Relaxed structures from a DFT study of interstitial Si in CdS (F-43m)

They can include metastable forms and reference structures, such as a clean host or a free molecule. Learned potentials proposed many of the starting structures, and made any amorphous part.

A periodic cell (Cd64S64Si, charge +2), relaxed in r2SCAN:
129
Lattice="-11.755 0 11.755 0 11.755 11.755 -11.755 11.755 0" pbc="T T T"
Cd -2.874 2.88 0.053
Cd -0.055 2.879 2.874
Cd -5.859 3.011 2.886
Cd -8.818 6.01 2.883
Cd -8.857 11.659 2.86
Cd -11.866 8.594 3.448
S -4.362 4.449 4.363
S -7.327 7.428 4.357
S -10.324 10.294 4.42
S -13.231 13.2 4.382
Cd -8.734 3.088 5.73
Cd -5.817 5.961 5.818
Cd -5.912 0.084 5.913
Cd -2.886 3.01 5.857
Cd -8.802 8.839 5.884
Cd -11.787 11.771 5.919
Cd -8.833 14.65 5.863
Cd -11.728 5.694 6.066
S -7.283 4.484 7.286
S -10.282 7.353 7.329
S -4.357 7.43 7.328
S -13.251 10.254 7.321
S -16.105 13.271 7.309
S -7.354 10.306 7.356
S -10.31 13.227 7.366
S -13.2 16.238 7.374
Cd -8.561 0.286 8.563
Cd -5.728 3.088 8.736
Cd -11.614 2.901 8.811
Cd -8.768 5.925 8.77
Cd -2.883 6.01 8.815
Cd -17.629 8.818 8.82
Cd -11.751 8.831 8.797
Cd -5.885 8.838 8.806
Cd -14.672 11.771 8.784
Cd -8.831 11.767 8.833
Cd -11.764 14.714 8.829
Cd -5.862 14.652 8.833
Cd -8.806 17.603 8.807
Cd -14.692 5.846 8.854
Cd -2.859 11.659 8.858
S -10.244 4.444 10.246
S -16.138 10.29 10.244
S -18.941 13.341 10.207
S -13.213 7.346 10.259
S -7.328 7.353 10.287
S -10.282 10.276 10.285
S -4.419 10.294 10.325
S -13.225 13.233 10.28
S -7.364 13.228 10.311
S -10.303 16.195 10.304
S -16.08 16.276 10.287
S -13.178 19.357 10.419
Cd -8.812 2.899 11.616
Cd -6.066 5.692 11.732
Cd -17.592 5.876 11.717
Cd -11.71 5.925 11.711
Cd -14.659 8.845 11.721
Cd -20.502 8.918 11.688
Cd -17.549 11.812 11.689
Cd -11.735 11.775 11.736
Cd -14.666 14.733 11.739
Cd -8.797 8.83 11.755
Cd -5.919 11.771 11.788
Cd -8.827 14.715 11.764
Cd -11.76 17.642 11.76
Cd -3.453 8.591 11.868
Cd -12.259 21.234 12.253
S -22.16 12.999 12.886
S -13.163 4.407 13.164
S -10.258 7.345 13.217
S -16.129 7.357 13.176
S -19.042 10.337 13.153
S -13.199 10.298 13.201
S -10.277 13.233 13.226
S -4.381 13.202 13.232
S -16.134 13.261 13.205
S -13.23 16.216 13.232
S -7.374 16.239 13.201
S -10.418 19.356 13.179
S -7.32 10.255 13.253
S -19.227 16.006 13.257
S -16.46 18.816 13.356
S -13.994 21.263 13.993
Cd -14.642 5.906 14.643
Cd -17.569 8.857 14.64
Cd -8.853 5.844 14.694
Cd -11.72 8.845 14.66
Cd -14.653 11.789 14.654
Cd -8.783 11.771 14.674
Cd -17.66 14.618 14.715
Cd -11.738 14.731 14.666
Cd -14.756 17.564 14.759
Cd -17.698 20.522 14.798
Cd -14.832 23.487 14.831
S -13.174 7.357 16.131
S -16.133 10.328 16.133
S -10.243 10.29 16.139
S -19.182 13.135 16.126
S -13.203 13.261 16.136
S -7.307 13.272 16.106
S -22.077 16.067 16.114
S -10.286 16.276 16.081
S -16.218 16.055 16.22
S -19.165 19.012 16.222
S -16.304 21.997 16.306
S -13.351 18.818 16.461
Cd -8.821 8.817 17.629
Cd -14.64 8.859 17.569
Cd -17.627 11.752 17.629
Cd -11.687 11.812 17.551
Cd -23.471 17.629 17.592
Cd -14.712 14.619 17.661
Cd -17.663 17.563 17.663
Cd -14.795 20.522 17.697
S -10.206 13.34 18.943
S -13.153 10.338 19.042
S -19.125 16.084 19.126
S -22.033 19.105 19.125
S -19.079 22.025 19.079
S -16.123 13.136 19.183
S -13.255 16.009 19.228
S -16.22 19.013 19.165
Cd -11.689 8.916 20.501
S -21.851 22.402 21.851
S -19.124 19.107 22.033
S -16.113 16.07 22.077
S -12.885 13 22.16
Si -23.227 23.453 23.226

A periodic cell (Cd64S64Si, charge +4), relaxed in r2SCAN:
129
Lattice="-11.755 0 11.755 0 11.755 11.755 -11.755 11.755 0" pbc="T T T"
Cd -2.946 2.994 0.102
Cd -5.883 2.949 2.972
Cd -0.101 2.995 2.951
Cd -3.068 0.137 3.075
Cd -8.687 5.761 3.065
Cd -11.558 8.694 3.286
S -4.403 4.425 4.416
S -7.344 7.404 4.406
S -13.211 13.228 4.428
S -10.24 10.383 4.455
Cd -8.802 2.952 5.858
Cd -2.957 2.951 5.899
Cd -11.759 5.86 5.94
Cd -5.878 5.904 5.876
Cd -14.706 8.818 5.927
Cd -8.777 8.86 5.929
Cd -11.777 11.784 5.955
S -7.352 4.426 7.338
S -10.287 7.381 7.328
S -4.411 7.405 7.347
S -7.338 10.369 7.337
S -16.172 13.205 7.339
S -10.271 13.242 7.348
S -13.198 16.167 7.343
S -13.229 10.281 7.353
Cd -8.709 0.127 8.696
Cd -3.08 5.751 8.683
Cd -5.882 2.942 8.782
Cd -11.655 2.998 8.806
Cd -14.678 5.89 8.833
Cd -8.797 5.935 8.791
Cd -17.59 8.812 8.816
Cd -11.748 8.835 8.828
Cd -5.934 8.863 8.779
Cd -14.694 11.757 8.819
Cd -8.835 11.776 8.837
Cd -11.768 14.653 8.809
S -4.453 10.383 10.242
S -10.234 16.105 10.246
S -10.286 4.482 10.284
S -13.232 7.373 10.277
S -7.332 7.378 10.284
S -16.158 10.281 10.283
S -10.284 10.297 10.284
S -19.096 13.222 10.295
S -13.225 13.216 10.286
S -7.34 13.239 10.274
S -16.192 16.156 10.305
S -13.226 19.063 10.288
Cd -3.306 8.672 11.547
Cd -8.809 2.995 11.651
Cd -8.829 8.833 11.745
Cd -17.561 11.787 11.728
Cd -14.715 14.652 11.731
Si -11.751 0.166 11.762
Cd -5.955 5.848 11.757
Cd -17.567 5.858 11.756
Cd -11.754 5.961 11.754
Cd -14.68 8.834 11.762
Cd -11.755 11.751 11.755
Cd -5.948 11.786 11.784
Cd -8.795 14.651 11.778
Cd -11.751 17.304 11.755
Cd -11.789 20.495 11.775
Cd -20.255 8.723 11.929
S -22.247 13.135 13.015
S -12.99 22.39 13
S -13.22 4.478 13.223
S -16.173 7.377 13.225
S -10.277 7.372 13.231
S -13.224 10.298 13.226
S -7.352 10.28 13.227
S -16.168 13.241 13.237
S -10.285 13.216 13.225
S -4.42 13.227 13.216
S -19.155 16.124 13.225
S -7.326 16.161 13.206
S -16.193 19.066 13.249
S -10.291 19.075 13.219
S -19.057 10.381 13.265
S -13.273 16.105 13.263
Cd -14.711 5.931 14.716
Cd -8.837 5.889 14.68
Cd -11.761 8.834 14.68
Cd -5.928 8.813 14.699
Cd -17.578 8.86 14.723
Cd -20.589 11.8 14.672
Cd -14.676 11.775 14.673
Cd -8.818 11.756 14.691
Cd -17.629 14.712 14.689
Cd -11.742 14.654 14.702
Cd -14.708 17.604 14.707
S -19.14 13.259 16.128
S -22.046 16.129 16.123
S -13.22 7.379 16.18
S -10.281 10.28 16.158
S -16.172 10.364 16.171
S -13.239 13.242 16.163
S -7.342 13.207 16.172
S -16.171 16.162 16.171
S -10.315 16.17 16.169
S -19.109 19.073 16.161
S -13.253 19.079 16.182
S -16.156 22 16.151
Cd -11.754 5.859 17.574
Cd -8.811 8.814 17.589
Cd -14.728 8.858 17.579
Cd -17.629 11.848 17.633
Cd -11.734 11.784 17.555
Cd -20.578 14.714 17.639
Cd -14.687 14.714 17.628
Cd -17.633 17.632 17.633
Cd -17.641 23.478 17.637
S -13.264 10.378 19.057
S -10.303 13.229 19.084
S -16.12 13.257 19.143
S -13.221 16.131 19.147
S -19.093 16.161 19.097
S -22.017 19.076 19.09
S -16.162 19.075 19.109
S -19.122 21.999 19.123
Cd -11.946 8.697 20.24
Cd -14.666 11.797 20.594
Cd -17.634 14.712 20.578
Cd -20.551 17.608 20.561
S -16.116 16.128 22.046
S -19.085 19.08 22.027
S -13.006 13.13 22.253
S -22.274 22.365 22.283

A periodic cell (Cd64S64Si), relaxed in r2SCAN:
129
Lattice="-11.755 0 11.755 0 11.755 11.755 -11.755 11.755 0" pbc="T T T"
Cd -11.738 8.857 2.923
Cd -3.087 5.988 2.996
Cd -5.897 8.835 2.964
Cd -0.372 3.311 3.305
S -4.419 4.361 4.427
S -7.339 7.325 4.415
S -10.258 10.28 4.415
S -13.244 13.149 4.426
Cd -5.871 5.856 5.884
Cd -8.791 8.835 5.857
Cd -11.717 11.71 5.904
Cd -14.726 14.635 5.907
Cd -8.824 14.693 5.939
Cd -0.055 5.982 6.019
S -7.327 4.361 7.336
S -4.409 7.34 7.347
S -10.307 7.401 7.29
S -7.34 10.303 7.341
S -16.164 13.138 7.345
S -13.216 10.254 7.356
S -10.285 13.195 7.377
S -13.245 16.115 7.355
Cd -8.758 5.988 8.668
Cd -11.773 8.779 8.85
Cd -5.866 8.844 8.805
Cd -0.027 8.829 8.832
Cd -14.67 11.71 8.839
Cd -8.82 11.724 8.848
Cd -17.603 14.635 8.783
Cd -11.751 14.677 8.835
Cd -5.893 14.711 8.833
Cd -14.704 17.607 8.807
Cd -8.816 17.647 8.845
S -10.243 4.508 10.072
S -13.193 7.273 10.316
S -7.322 7.352 10.262
S -10.282 10.239 10.307
S -16.153 10.254 10.293
S -4.402 10.303 10.279
S -19.083 13.15 10.266
S -13.212 13.192 10.298
S -7.353 13.215 10.293
S -16.156 16.115 10.266
S -10.287 16.157 10.293
S -13.234 19.077 10.276
Cd -8.447 3.311 11.386
Cd -5.736 5.981 11.701
Cd -14.659 8.778 11.736
Cd -2.925 8.828 11.728
Cd -11.736 5.706 11.772
Cd -8.839 8.738 11.777
Cd -20.588 8.858 11.771
Cd -17.605 11.71 11.792
Cd -11.743 11.723 11.766
Cd -5.91 11.723 11.759
Cd -14.675 14.677 11.759
Cd -8.821 14.685 11.759
Cd -2.997 14.694 11.765
Cd -11.749 17.638 11.761
Cd -5.906 17.646 11.754
S -10.304 3.223 13.206
S -10.287 7.228 13.223
S -16.22 7.401 13.202
S -13.203 10.239 13.228
S -7.369 10.238 13.22
Si -22.043 12.921 13.225
S -16.133 13.196 13.226
S -10.286 13.209 13.224
S -4.438 13.196 13.223
S -13.217 16.157 13.223
S -7.354 16.157 13.225
S -18.893 16.255 13.188
S -10.286 19.11 13.224
S -16.111 19.15 13.247
S -13.241 22.025 13.199
S -13.439 4.51 13.264
S -19.093 10.279 13.25
Cd -11.733 8.738 14.671
Cd -14.662 11.724 14.69
Cd -8.83 11.722 14.68
Cd -2.969 11.708 14.656
Cd -17.569 14.694 14.687
Cd -11.751 14.685 14.689
Cd -5.898 14.676 14.688
Cd -20.596 17.457 14.671
Cd -14.664 17.647 14.695
Cd -8.823 17.638 14.687
Cd -17.671 20.53 14.712
Cd -20.46 11.82 14.801
S -10.29 10.238 16.142
S -7.361 13.191 16.149
S -19.137 19.023 16.13
S -13.205 19.13 16.146
S -13.248 7.353 16.188
S -16.169 10.303 16.171
S -13.218 13.215 16.157
S -19.023 13.307 16.241
S -16.135 16.188 16.162
S -10.285 16.157 16.156
S -16.176 22.007 16.154
S -22.08 16.255 16.372
Cd -14.705 8.844 17.644
Cd -11.751 11.724 17.601
Cd -5.904 11.708 17.608
Cd -14.676 14.711 17.618
Cd -8.822 14.676 17.612
Cd -17.635 17.627 17.631
Cd -11.756 17.646 17.605
Cd -20.555 20.531 17.596
Cd -14.694 20.559 17.632
Cd -17.599 11.782 17.666
S -13.232 10.303 19.109
S -10.287 13.196 19.073
S -16.161 13.281 19.105
S -19.105 16.187 19.129
S -13.219 16.186 19.078
S -16.164 19.094 19.102
S -19.112 22.007 19.091
S -22.02 19.151 19.155
Cd -8.856 11.709 20.544
Cd -14.721 11.784 20.545
Cd -11.744 14.693 20.515
Cd -14.693 17.627 20.572
Cd -17.633 20.559 20.571
S -13.294 13.304 21.972
S -16.189 16.187 22.045
S -22.068 22.028 22.028
S -19.12 19.131 22.059
Cd -11.864 11.802 23.408

A periodic cell (Cd64S64Si, charge -1, atomic moments summing to 0.5 μB), relaxed in r2SCAN:
129
Lattice="-11.755 0 11.755 0 11.755 11.755 -11.755 11.755 0" pbc="T T T"
Cd -8.82 5.901 2.929
Cd -11.737 8.902 2.917
Cd -3.068 5.944 3.006
Cd -0.341 3.011 3.279
S -7.343 7.348 4.412
S -10.256 10.327 4.395
S -4.451 4.371 4.451
S -13.411 13.077 4.595
Cd -11.74 5.922 5.843
Cd -8.792 8.893 5.823
Cd -5.877 5.894 5.879
Cd -11.758 11.658 5.925
Cd -8.849 14.684 5.938
Cd -0.074 5.948 6.008
Cd -14.802 14.665 5.98
S -7.314 4.38 7.312
S -10.298 7.449 7.264
S -4.412 7.363 7.348
S -7.328 10.328 7.329
S -13.237 10.195 7.405
S -16.211 13.116 7.395
S -10.308 13.169 7.38
S -13.273 16.126 7.387
Cd -8.735 6.036 8.62
Cd -14.684 5.858 8.849
Cd -2.945 5.894 8.813
Cd -5.861 8.879 8.794
Cd -14.694 11.691 8.847
Cd -8.832 11.718 8.843
Cd -17.629 14.671 8.807
Cd -11.764 14.667 8.822
Cd -5.898 14.702 8.832
Cd -8.832 17.652 8.848
Cd -11.786 8.716 8.901
S -10.208 4.524 9.953
S -7.304 7.378 10.241
S -16.155 10.216 10.319
S -10.283 10.225 10.308
S -4.395 10.328 10.263
S -19.072 13.152 10.259
S -13.22 13.179 10.296
S -7.361 13.204 10.296
S -16.133 16.136 10.251
S -10.303 16.149 10.293
S -13.232 19.103 10.28
S -13.161 7.189 10.382
Cd -8.414 3.332 11.363
Cd -11.803 0.23 11.717
Cd -5.679 6.042 11.67
Cd -14.646 8.726 11.749
Cd -2.885 8.898 11.727
Cd -14.677 14.683 11.748
Cd -11.676 5.552 11.836
Cd -8.842 8.721 11.78
Cd -20.605 8.91 11.782
Cd -17.61 11.702 11.797
Cd -11.749 11.71 11.765
Cd -5.91 11.718 11.767
Cd -8.826 14.687 11.759
Cd -3.007 14.683 11.784
Cd -11.749 17.655 11.755
Cd -5.914 17.653 11.768
S -10.176 3.53 13.132
S -10.281 7.225 13.222
S -16.223 7.384 13.234
S -13.204 10.223 13.231
S -7.37 10.225 13.221
S -16.115 13.186 13.216
S -10.29 13.203 13.228
S -4.445 13.168 13.245
S -7.359 16.149 13.238
S -13.219 16.165 13.213
S -18.766 16.294 13.152
S -10.29 19.123 13.225
S -16.079 19.209 13.236
S -13.213 22.086 13.192
S -13.45 4.413 13.34
S -19.129 10.332 13.281
Si -22.276 13.206 13.457
Cd -20.647 17.32 14.627
Cd -11.727 8.711 14.664
Cd -17.667 8.862 14.702
Cd -14.656 11.719 14.689
Cd -8.829 11.71 14.686
Cd -20.537 11.974 14.731
Cd -17.532 14.715 14.676
Cd -11.751 14.7 14.686
Cd -5.89 14.667 14.698
Cd -14.662 17.678 14.676
Cd -17.715 20.476 14.724
Cd -14.743 23.416 14.695
S -10.293 10.222 16.142
S -19.193 18.953 16.108
S -13.197 19.15 16.134
S -13.258 7.35 16.194
S -16.167 10.304 16.17
S -13.215 13.219 16.153
S -7.358 13.178 16.157
S -19.005 13.345 16.232
S -16.112 16.217 16.161
S -10.277 16.165 16.154
S -16.219 21.953 16.178
S -22.161 16.174 16.39
Cd -14.705 8.847 17.64
Cd -11.753 11.717 17.592
Cd -17.6 11.808 17.637
Cd -14.672 14.729 17.611
Cd -8.813 14.682 17.611
Cd -17.661 17.615 17.627
Cd -20.567 20.487 17.59
Cd -14.71 20.525 17.649
Cd -17.664 23.447 17.633
S -13.235 10.304 19.102
S -10.277 13.183 19.051
S -16.159 13.292 19.09
S -19.125 16.177 19.143
S -13.22 16.215 19.051
S -16.18 19.058 19.123
S -19.134 21.974 19.099
S -22.054 19.142 19.162
Cd -14.708 11.807 20.53
Cd -11.738 14.71 20.468
Cd -11.767 8.866 20.606
Cd -8.86 11.704 20.553
Cd -17.645 20.539 20.585
S -13.304 13.345 21.935
S -16.209 16.177 22.061
S -19.149 19.136 22.085
S -22.104 22.093 22.069

A periodic cell (Cd64S64Si, charge +1, atomic moments summing to 0.5 μB), relaxed in r2SCAN:
129
Lattice="-11.755 0 11.755 0 11.755 11.755 -11.755 11.755 0" pbc="T T T"
Cd -8.792 5.881 2.945
Cd -11.742 8.834 2.939
Cd -5.874 8.82 2.962
Cd -8.806 11.76 2.957
S -13.276 13.372 4.147
S -4.243 4.33 4.196
S -7.286 7.293 4.434
S -10.331 10.342 4.428
Si -3.547 2.285 4.798
Cd -5.778 5.79 5.844
Cd -8.807 8.825 5.818
Cd -11.844 11.859 5.819
Cd -5.725 0.148 5.875
Cd -11.742 5.892 5.854
Cd -14.794 14.576 7.25
S -7.297 4.391 7.317
S -4.368 7.314 7.299
S -10.273 7.373 7.307
S -7.34 10.301 7.284
S -13.256 10.358 7.304
S -10.326 13.267 7.287
S -13.1 16.286 7.599
S -16.473 12.941 8.004
Cd -5.88 8.809 8.73
Cd -11.734 8.881 8.739
Cd -8.838 11.764 8.727
Cd -11.723 2.963 8.783
Cd -14.672 5.91 8.781
Cd -8.779 5.918 8.75
Cd -17.64 8.852 8.79
Cd -20.529 11.75 8.785
Cd -2.936 6.029 8.949
Cd -11.605 14.694 8.95
Cd -6.117 3.029 9.086
Cd -14.626 11.534 9.077
S -10.232 4.433 10.225
S -13.208 7.416 10.215
S -7.327 7.367 10.246
S -10.275 10.313 10.245
S -4.4 10.263 10.208
S -7.372 13.232 10.207
S -13.188 13.226 10.311
S -16.162 16.205 10.311
S -16.202 10.152 10.437
S -19.239 13.189 10.438
S -10.205 16.211 10.361
S -13.163 19.174 10.358
Cd -11.686 5.966 11.617
Cd -5.915 11.721 11.628
Cd -8.796 8.848 11.717
Cd -8.898 2.992 11.836
Cd -5.89 5.934 11.777
Cd -14.647 8.742 11.839
Cd -20.561 8.824 11.757
Cd -2.963 8.854 11.756
Cd -11.709 11.747 11.784
Cd -17.643 11.751 11.781
Cd -14.689 14.703 11.756
Cd -8.773 14.662 11.77
Cd -11.728 17.651 11.801
S -13.175 4.467 13.05
S -4.425 13.208 13.069
S -10.264 7.374 13.187
S -13.195 10.283 13.236
S -7.33 10.305 13.198
S -22.064 13.208 13.246
S -16.157 13.233 13.214
S -10.251 13.219 13.244
S -19.105 16.197 13.23
S -13.216 16.169 13.221
S -7.334 16.195 13.189
S -16.164 19.139 13.237
S -13.181 22.039 13.178
S -16.178 7.318 13.251
S -19.11 10.271 13.263
S -10.253 19.123 13.256
Cd -11.677 3.118 14.542
Cd -3.015 11.68 14.52
Cd -5.936 14.62 14.545
Cd -14.535 5.942 14.564
Cd -8.795 5.942 14.689
Cd -11.697 8.838 14.695
Cd -5.892 8.847 14.707
Cd -8.787 11.741 14.715
Cd -14.673 11.775 14.676
Cd -17.616 14.725 14.672
Cd -11.738 14.704 14.683
Cd -14.684 17.655 14.678
S -16.143 10.299 16.146
S -19.086 13.248 16.142
S -22.025 16.198 16.148
S -16.148 16.183 16.147
S -13.193 7.358 16.152
S -10.255 10.288 16.183
S -13.207 13.236 16.15
S -7.318 13.246 16.16
S -10.268 16.171 16.154
S -19.095 19.133 16.178
S -13.213 19.119 16.15
S -16.137 22.067 16.152
Cd -11.752 5.882 17.608
Cd -14.673 8.843 17.611
Cd -17.601 11.79 17.607
Cd -11.741 11.773 17.62
Cd -20.545 14.717 17.607
Cd -14.67 14.72 17.61
Cd -8.817 14.692 17.618
Cd -17.614 17.649 17.617
Cd -14.695 20.57 17.612
Cd -20.544 20.596 17.68
S -13.201 10.286 19.086
S -16.139 13.248 19.081
S -10.259 13.225 19.093
S -19.098 16.183 19.081
S -13.203 16.185 19.084
S -22.041 19.094 19.094
S -16.16 19.129 19.089
S -19.039 22.098 19.052
Cd -14.675 11.768 20.537
Cd -17.621 14.714 20.538
Cd -11.725 8.836 20.558
Cd -20.552 17.654 20.56
S -13.191 13.232 21.994
S -16.153 16.194 21.994
S -19.097 19.129 22.023
S -22.004 22.042 22.021
Cd -14.682 14.704 23.422
Cd -11.73 11.765 23.452
Cd -17.619 17.655 23.459

A periodic cell (Cd64S64Si, charge +3, atomic moments summing to 0.5 μB), relaxed in r2SCAN:
129
Lattice="-11.755 0 11.755 0 11.755 11.755 -11.755 11.755 0" pbc="T T T"
Cd -2.924 2.925 0.005
Cd -0.08 0.074 0.085
Cd -5.678 5.676 0.199
Cd -8.834 8.836 0.33
Cd -2.937 0.004 2.941
Cd -0.003 2.929 2.932
Cd -2.935 5.877 2.945
Cd -5.873 2.925 2.954
Cd -8.81 5.872 3.001
Cd -11.777 8.83 2.991
Cd -5.875 8.81 3.004
Cd -8.833 11.777 2.993
S -4.405 4.407 4.409
S -7.349 7.345 4.428
S -10.285 10.282 4.417
S -13.225 13.226 4.41
Cd -0.167 5.707 5.714
Cd -5.793 0.075 5.799
Cd -2.948 2.929 5.878
Cd -8.805 2.994 5.863
Cd -11.747 5.887 5.885
Cd -5.876 5.87 5.88
Cd -14.641 8.83 5.854
Cd -8.821 8.822 5.9
Cd -3.002 8.809 5.873
Cd -5.887 11.749 5.888
Cd -11.761 11.755 5.872
Cd -8.828 14.636 5.865
S -10.286 7.346 7.348
S -13.216 10.282 7.348
S -7.347 10.284 7.349
S -10.286 13.208 7.347
S -7.349 4.416 7.353
S -4.423 7.345 7.352
S -16.173 13.217 7.374
S -13.23 16.159 7.385
Cd -8.819 0.33 8.821
Cd -11.772 2.994 8.829
Cd -5.862 2.993 8.809
Cd -14.633 5.872 8.822
Cd -8.817 5.9 8.818
Cd -2.998 5.869 8.813
Cd -17.302 8.837 8.8
Cd -11.736 8.821 8.814
Cd -5.898 8.821 8.822
Cd -0.332 8.831 8.829
Cd -8.816 11.738 8.817
Cd -14.641 11.776 8.801
Cd -2.99 11.776 8.833
Cd -11.768 14.636 8.805
Cd -5.865 14.634 8.826
Cd -8.819 17.3 8.812
S -10.282 4.415 10.285
S -13.207 7.344 10.286
S -7.346 7.346 10.288
S -16.109 10.331 10.334
S -10.284 10.283 10.286
S -4.413 10.281 10.286
S -13.223 13.222 10.3
S -7.343 13.206 10.287
S -19.056 13.273 10.336
S -10.328 16.107 10.331
S -16.162 16.16 10.303
S -13.273 19.056 10.333
Cd -8.812 8.82 11.736
Cd -11.744 11.748 11.746
Cd -8.827 2.995 11.776
Cd -11.754 5.869 11.759
Cd -5.884 5.888 11.75
Cd -14.63 8.809 11.761
Cd -2.988 8.83 11.779
Cd -17.601 11.786 11.787
Cd -5.868 11.753 11.762
Cd -8.803 14.634 11.765
Cd -14.692 14.694 11.757
Cd -11.781 17.603 11.784
S -13.227 4.407 13.229
S -10.282 7.345 13.211
S -16.159 7.39 13.231
S -13.223 10.296 13.226
S -7.344 10.281 13.217
S -22.017 13.217 13.217
S -16.151 13.233 13.238
S -10.295 13.223 13.225
S -4.406 13.226 13.227
S -19.087 16.162 13.229
S -13.232 16.151 13.234
S -7.384 16.155 13.236
S -16.16 19.086 13.226
S -13.22 22.018 13.223
S -19.057 10.331 13.278
S -10.33 19.056 13.276
Cd -8.822 5.87 14.639
Cd -11.76 8.808 14.635
Cd -5.852 8.83 14.643
Cd -8.797 11.776 14.641
Cd -14.693 11.754 14.695
Cd -17.631 14.695 14.696
Cd -11.753 14.694 14.693
Cd -14.692 17.63 14.694
S -10.329 10.332 16.111
S -19.054 19.058 16.115
S -13.223 7.387 16.167
S -16.163 10.297 16.164
S -19.089 13.223 16.164
S -13.234 13.234 16.151
S -7.37 13.214 16.178
S -22.005 16.159 16.16
S -16.152 16.152 16.154
S -10.298 16.161 16.163
S -13.224 19.085 16.163
S -16.165 22.019 16.168
Cd -8.8 8.835 17.304
Cd -11.783 11.787 17.602
Cd -14.693 14.694 17.631
Cd -17.602 17.605 17.605
S -13.276 10.332 19.056
S -16.161 13.223 19.09
S -10.332 13.274 19.058
S -19.055 16.107 19.057
S -13.225 16.161 19.089
S -16.111 19.057 19.058
S -21.849 19.29 19.293
S -19.268 21.874 19.27
Si -20.573 20.571 20.57
S -19.301 19.298 21.841
S -21.876 21.872 21.875
S -13.211 13.214 22.018
S -16.153 16.154 22.003

A periodic cell (Cd27S27Si, charge +2), relaxed in r2SCAN:
55
Lattice="-8.8163 0 8.8163 0 8.8163 8.8163 -8.8163 8.8163 0" pbc="T T T"
Cd -2.934 5.837 2.918
Cd -8.813 5.881 2.964
Si -3.995 1.875 4.004
S -4.334 4.137 4.332
S -10.545 10.381 4.293
S -7.374 7.387 4.409
Cd -5.698 0.18 5.708
Cd -8.854 8.82 5.916
Cd -5.999 5.987 5.985
Cd -11.72 11.897 6.367
S -7.35 4.39 7.347
S -10.333 7.372 7.337
S -4.416 7.376 7.37
S -7.361 10.29 7.353
S -10.13 13.383 7.394
S -13.234 10.297 7.506
Cd -8.699 0.072 8.693
Cd -14.647 6.011 8.701
Cd -11.729 2.987 8.841
Cd -2.961 5.89 8.816
Cd -8.79 5.951 8.773
Cd -5.925 8.816 8.842
Cd -8.837 11.741 8.83
Cd -11.762 8.783 8.915
Cd -14.749 11.785 8.911
S -7.392 13.373 10.135
S -10.117 16.108 10.126
S -10.255 4.469 10.236
S -13.247 7.312 10.346
S -7.349 7.368 10.321
S -16.202 10.283 10.335
S -10.291 10.302 10.296
S -13.213 13.243 10.282
S -4.307 10.363 10.533
Cd -8.855 2.996 11.706
Cd -5.939 5.807 11.748
Cd -6.375 11.838 11.689
Cd -11.662 17.153 11.653
Cd -8.926 8.768 11.765
Cd -14.679 8.856 11.758
Cd -11.765 11.777 11.76
S -10.363 7.302 13.245
S -13.232 10.307 13.226
S -7.508 10.275 13.241
S -16.215 13.182 13.235
S -10.279 13.235 13.213
S -13.219 16.013 13.214
Cd -8.704 6.019 14.641
Cd -11.774 8.851 14.674
Cd -14.701 11.771 14.682
Cd -8.911 11.775 14.747
Cd -11.755 14.618 14.742
S -16.021 16.312 16.023
S -10.344 10.276 16.198
S -13.247 13.18 16.199

A periodic cell (Cd27S27Si, charge +2), relaxed in r2SCAN:
55
Lattice="-8.8163 0 8.8163 0 8.8163 8.8163 -8.8163 8.8163 0" pbc="T T T"
Cd -2.991 5.918 2.986
Cd -5.824 8.766 2.996
Cd -8.873 11.783 3.172
S -4.409 4.393 4.411
S -7.364 7.349 4.4
S -10.312 10.23 4.448
Cd -5.827 5.921 5.83
Cd -2.976 8.774 5.844
Cd -0.027 5.858 5.88
Cd -8.8 8.812 5.908
Cd -5.898 11.735 5.905
Cd -11.748 11.763 5.885
S -10.302 7.334 7.33
S -13.186 10.228 7.32
S -10.285 13.205 7.35
S -7.337 4.36 7.353
S -4.403 7.348 7.363
S -7.354 10.274 7.359
Si -8.791 2.936 8.833
Cd -2.934 5.859 8.795
Cd -8.817 6.027 8.824
Cd -11.725 8.81 8.834
Cd -5.902 8.814 8.806
Cd -3.135 11.747 8.84
Cd -14.457 11.777 8.77
Cd -8.818 11.755 8.815
Cd -5.879 14.659 8.84
Cd -8.835 17.367 8.804
S -16.268 10.349 10.182
S -10.284 4.364 10.292
S -13.236 7.35 10.271
S -7.328 7.341 10.31
S -4.435 10.233 10.314
S -10.274 10.274 10.279
S -13.195 13.236 10.319
S -7.345 13.198 10.287
S -10.314 16.102 10.327
Cd -8.834 8.813 11.738
Cd -11.731 11.73 11.737
Cd -5.881 11.758 11.752
Cd -14.687 14.698 11.766
Cd -8.79 14.659 11.754
Cd -11.765 17.614 11.766
S -10.277 7.346 13.232
S -7.321 10.235 13.198
S -13.225 10.308 13.228
S -10.307 13.229 13.208
S -13.225 16.145 13.226
S -16.136 13.234 13.254
Cd -8.796 11.748 14.497
Cd -11.766 14.698 14.683
Cd -14.687 17.613 14.684
S -13.239 13.229 16.143
S -16.129 16.102 16.136
S -10.21 10.307 16.239
